Relaxed structures: Cd4S2SeTe

A uniaxial stress strained Cd4S2SeTe along [0001]. Positive strain is tensile. Indices refer to the conventional cell of the ordered crystal (P3m1). The atoms and the rest of the lattice relaxed, so that the only stress is the imposed one.

Cd4S2SeTe (P3m1), relaxed in PBEsol (GPAW):
{"group": "P3m1", "cell": {"a": 4.271, "c": 13.983}, "sites": [["Cd", "1a", 0, 0, 0.2633], ["Cd", "1a", 0, 0, 0.7457], ["Cd", "1c", "2/3", "1/3", 0.5142], ["Cd", "1c", "2/3", "1/3", 0.9779], ["S", "1a", 0, 0, 0.9268], ["S", "1c", "2/3", "1/3", 0.6947], ["Se", "1a", 0, 0, 0.4502], ["Te", "1c", "2/3", "1/3", 0.1788]]}

Cd4S2SeTe (P3m1), relaxed in AM05 (VASP):
{"group": "P3m1", "cell": {"a": 4.304, "c": 14.072}, "sites": [["Cd", "1a", 0, 0, 0.263], ["Cd", "1a", 0, 0, 0.7458], ["Cd", "1c", "2/3", "1/3", 0.5138], ["Cd", "1c", "2/3", "1/3", 0.9784], ["S", "1a", 0, 0, 0.9268], ["S", "1c", "2/3", "1/3", 0.6944], ["Se", "1a", 0, 0, 0.4502], ["Te", "1c", "2/3", "1/3", 0.1793]]}

Cd4S2SeTe (P3m1), relaxed in r2SCAN (VASP):
{"group": "P3m1", "cell": {"a": 4.328, "c": 14.112}, "sites": [["Cd", "1a", 0, 0, 0.263], ["Cd", "1a", 0, 0, 0.7456], ["Cd", "1c", "2/3", "1/3", 0.5138], ["Cd", "1c", "2/3", "1/3", 0.978], ["S", "1a", 0, 0, 0.9267], ["S", "1c", "2/3", "1/3", 0.6948], ["Se", "1a", 0, 0, 0.4507], ["Te", "1c", "2/3", "1/3", 0.1792]]}

Cd4S2SeTe (P3m1), relaxed in LDA (CP2K):
{"group": "P3m1", "cell": {"a": 4.256, "c": 13.951}, "sites": [["Cd", "1a", 0, 0, 0.2638], ["Cd", "1a", 0, 0, 0.7458], ["Cd", "1c", "2/3", "1/3", 0.5137], ["Cd", "1c", "2/3", "1/3", 0.9783], ["S", "1a", 0, 0, 0.9268], ["S", "1c", "2/3", "1/3", 0.6943], ["Se", "1a", 0, 0, 0.4501], ["Te", "1c", "2/3", "1/3", 0.1789]]}

Cd4S2SeTe (P3m1), -1% uniaxial strain along [0001], relaxed in PBEsol (GPAW):
{"group": "P3m1", "cell": {"a": 4.286, "c": 13.843}, "sites": [["Cd", "1a", 0, 0, 0.2626], ["Cd", "1a", 0, 0, 0.745], ["Cd", "1c", "2/3", "1/3", 0.5136], ["Cd", "1c", "2/3", "1/3", 0.977], ["S", "1a", 0, 0, 0.9275], ["S", "1c", "2/3", "1/3", 0.6957], ["Se", "1a", 0, 0, 0.4511], ["Te", "1c", "2/3", "1/3", 0.1793]]}

Cd4S2SeTe (P3m1), -1% uniaxial strain along [0001], relaxed in AM05 (VASP):
{"group": "P3m1", "cell": {"a": 4.318, "c": 13.932}, "sites": [["Cd", "1a", 0, 0, 0.2624], ["Cd", "1a", 0, 0, 0.7451], ["Cd", "1c", "2/3", "1/3", 0.5133], ["Cd", "1c", "2/3", "1/3", 0.9775], ["S", "1a", 0, 0, 0.9274], ["S", "1c", "2/3", "1/3", 0.6953], ["Se", "1a", 0, 0, 0.451], ["Te", "1c", "2/3", "1/3", 0.1798]]}

Cd4S2SeTe (P3m1), -1% uniaxial strain along [0001], relaxed in r2SCAN (VASP):
{"group": "P3m1", "cell": {"a": 4.342, "c": 13.971}, "sites": [["Cd", "1a", 0, 0, 0.2624], ["Cd", "1a", 0, 0, 0.7448], ["Cd", "1c", "2/3", "1/3", 0.5133], ["Cd", "1c", "2/3", "1/3", 0.9769], ["S", "1a", 0, 0, 0.9273], ["S", "1c", "2/3", "1/3", 0.6957], ["Se", "1a", 0, 0, 0.4516], ["Te", "1c", "2/3", "1/3", 0.1797]]}

Cd4S2SeTe (P3m1), -1% uniaxial strain along [0001], relaxed in LDA (CP2K):
{"group": "P3m1", "cell": {"a": 4.27, "c": 13.812}, "sites": [["Cd", "1a", 0, 0, 0.2632], ["Cd", "1a", 0, 0, 0.745], ["Cd", "1c", "2/3", "1/3", 0.5132], ["Cd", "1c", "2/3", "1/3", 0.9773], ["S", "1a", 0, 0, 0.9275], ["S", "1c", "2/3", "1/3", 0.6952], ["Se", "1a", 0, 0, 0.4511], ["Te", "1c", "2/3", "1/3", 0.1793]]}

Cd4S2SeTe (P3m1), -2% uniaxial strain along [0001], relaxed in PBEsol (GPAW):
{"group": "P3m1", "cell": {"a": 4.3, "c": 13.703}, "sites": [["Cd", "1a", 0, 0, 0.2618], ["Cd", "1a", 0, 0, 0.7442], ["Cd", "1c", "2/3", "1/3", 0.513], ["Cd", "1c", "2/3", "1/3", 0.9761], ["S", "1a", 0, 0, 0.9281], ["S", "1c", "2/3", "1/3", 0.6966], ["Se", "1a", 0, 0, 0.452], ["Te", "1c", "2/3", "1/3", 0.1798]]}

Cd4S2SeTe (P3m1), -2% uniaxial strain along [0001], relaxed in AM05 (VASP):
{"group": "P3m1", "cell": {"a": 4.332, "c": 13.791}, "sites": [["Cd", "1a", 0, 0, 0.2617], ["Cd", "1a", 0, 0, 0.7444], ["Cd", "1c", "2/3", "1/3", 0.5128], ["Cd", "1c", "2/3", "1/3", 0.9764], ["S", "1a", 0, 0, 0.928], ["S", "1c", "2/3", "1/3", 0.6963], ["Se", "1a", 0, 0, 0.452], ["Te", "1c", "2/3", "1/3", 0.1803]]}

Cd4S2SeTe (P3m1), -2% uniaxial strain along [0001], relaxed in r2SCAN (VASP):
{"group": "P3m1", "cell": {"a": 4.356, "c": 13.83}, "sites": [["Cd", "1a", 0, 0, 0.2617], ["Cd", "1a", 0, 0, 0.744], ["Cd", "1c", "2/3", "1/3", 0.5127], ["Cd", "1c", "2/3", "1/3", 0.9757], ["S", "1a", 0, 0, 0.928], ["S", "1c", "2/3", "1/3", 0.6967], ["Se", "1a", 0, 0, 0.4526], ["Te", "1c", "2/3", "1/3", 0.1802]]}

Cd4S2SeTe (P3m1), -2% uniaxial strain along [0001], relaxed in LDA (CP2K):
{"group": "P3m1", "cell": {"a": 4.284, "c": 13.672}, "sites": [["Cd", "1a", 0, 0, 0.2626], ["Cd", "1a", 0, 0, 0.7442], ["Cd", "1c", "2/3", "1/3", 0.5126], ["Cd", "1c", "2/3", "1/3", 0.9761], ["S", "1a", 0, 0, 0.9281], ["S", "1c", "2/3", "1/3", 0.6963], ["Se", "1a", 0, 0, 0.452], ["Te", "1c", "2/3", "1/3", 0.1797]]}

Cd4S2SeTe (P3m1), -3% uniaxial strain along [0001], relaxed in PBEsol (GPAW):
{"group": "P3m1", "cell": {"a": 4.315, "c": 13.563}, "sites": [["Cd", "1a", 0, 0, 0.2611], ["Cd", "1a", 0, 0, 0.7433], ["Cd", "1c", "2/3", "1/3", 0.5124], ["Cd", "1c", "2/3", "1/3", 0.9749], ["S", "1a", 0, 0, 0.9288], ["S", "1c", "2/3", "1/3", 0.6977], ["Se", "1a", 0, 0, 0.4531], ["Te", "1c", "2/3", "1/3", 0.1804]]}

Cd4S2SeTe (P3m1), -3% uniaxial strain along [0001], relaxed in AM05 (VASP):
{"group": "P3m1", "cell": {"a": 4.346, "c": 13.65}, "sites": [["Cd", "1a", 0, 0, 0.261], ["Cd", "1a", 0, 0, 0.7436], ["Cd", "1c", "2/3", "1/3", 0.5122], ["Cd", "1c", "2/3", "1/3", 0.9753], ["S", "1a", 0, 0, 0.9287], ["S", "1c", "2/3", "1/3", 0.6973], ["Se", "1a", 0, 0, 0.453], ["Te", "1c", "2/3", "1/3", 0.1808]]}

Cd4S2SeTe (P3m1), -3% uniaxial strain along [0001], relaxed in r2SCAN (VASP):
{"group": "P3m1", "cell": {"a": 4.371, "c": 13.689}, "sites": [["Cd", "1a", 0, 0, 0.2611], ["Cd", "1a", 0, 0, 0.7431], ["Cd", "1c", "2/3", "1/3", 0.5121], ["Cd", "1c", "2/3", "1/3", 0.9744], ["S", "1a", 0, 0, 0.9288], ["S", "1c", "2/3", "1/3", 0.6978], ["Se", "1a", 0, 0, 0.4537], ["Te", "1c", "2/3", "1/3", 0.1808]]}

Cd4S2SeTe (P3m1), -3% uniaxial strain along [0001], relaxed in LDA (CP2K):
{"group": "P3m1", "cell": {"a": 4.299, "c": 13.533}, "sites": [["Cd", "1a", 0, 0, 0.2619], ["Cd", "1a", 0, 0, 0.7434], ["Cd", "1c", "2/3", "1/3", 0.5121], ["Cd", "1c", "2/3", "1/3", 0.9749], ["S", "1a", 0, 0, 0.9289], ["S", "1c", "2/3", "1/3", 0.6974], ["Se", "1a", 0, 0, 0.4531], ["Te", "1c", "2/3", "1/3", 0.1802]]}

Cd4S2SeTe (P3m1), -3% uniaxial strain along [0001], other dimensions held, relaxed in PBEsol (GPAW):
{"group": "P3m1", "cell": {"a": 4.271, "c": 13.563}, "sites": [["Cd", "1a", 0, 0, 0.2618], ["Cd", "1a", 0, 0, 0.7437], ["Cd", "1c", "2/3", "1/3", 0.513], ["Cd", "1c", "2/3", "1/3", 0.9753], ["S", "1a", 0, 0, 0.9285], ["S", "1c", "2/3", "1/3", 0.6974], ["Se", "1a", 0, 0, 0.4526], ["Te", "1c", "2/3", "1/3", 0.1795]]}

Cd4S2SeTe (P3m1), -3% uniaxial strain along [0001], other dimensions held, relaxed in AM05 (VASP):
{"group": "P3m1", "cell": {"a": 4.304, "c": 13.65}, "sites": [["Cd", "1a", 0, 0, 0.2616], ["Cd", "1a", 0, 0, 0.7439], ["Cd", "1c", "2/3", "1/3", 0.5127], ["Cd", "1c", "2/3", "1/3", 0.9756], ["S", "1a", 0, 0, 0.9284], ["S", "1c", "2/3", "1/3", 0.697], ["Se", "1a", 0, 0, 0.4525], ["Te", "1c", "2/3", "1/3", 0.1799]]}

Cd4S2SeTe (P3m1), -3% uniaxial strain along [0001], other dimensions held, relaxed in r2SCAN (VASP):
{"group": "P3m1", "cell": {"a": 4.328, "c": 13.689}, "sites": [["Cd", "1a", 0, 0, 0.2618], ["Cd", "1a", 0, 0, 0.7435], ["Cd", "1c", "2/3", "1/3", 0.5127], ["Cd", "1c", "2/3", "1/3", 0.9749], ["S", "1a", 0, 0, 0.9284], ["S", "1c", "2/3", "1/3", 0.6975], ["Se", "1a", 0, 0, 0.4532], ["Te", "1c", "2/3", "1/3", 0.1799]]}

Cd4S2SeTe (P3m1), -3% uniaxial strain along [0001], other dimensions held, relaxed in LDA (CP2K):
{"group": "P3m1", "cell": {"a": 4.256, "c": 13.533}, "sites": [["Cd", "1a", 0, 0, 0.2626], ["Cd", "1a", 0, 0, 0.7438], ["Cd", "1c", "2/3", "1/3", 0.5127], ["Cd", "1c", "2/3", "1/3", 0.9753], ["S", "1a", 0, 0, 0.9285], ["S", "1c", "2/3", "1/3", 0.697], ["Se", "1a", 0, 0, 0.4526], ["Te", "1c", "2/3", "1/3", 0.1794]]}
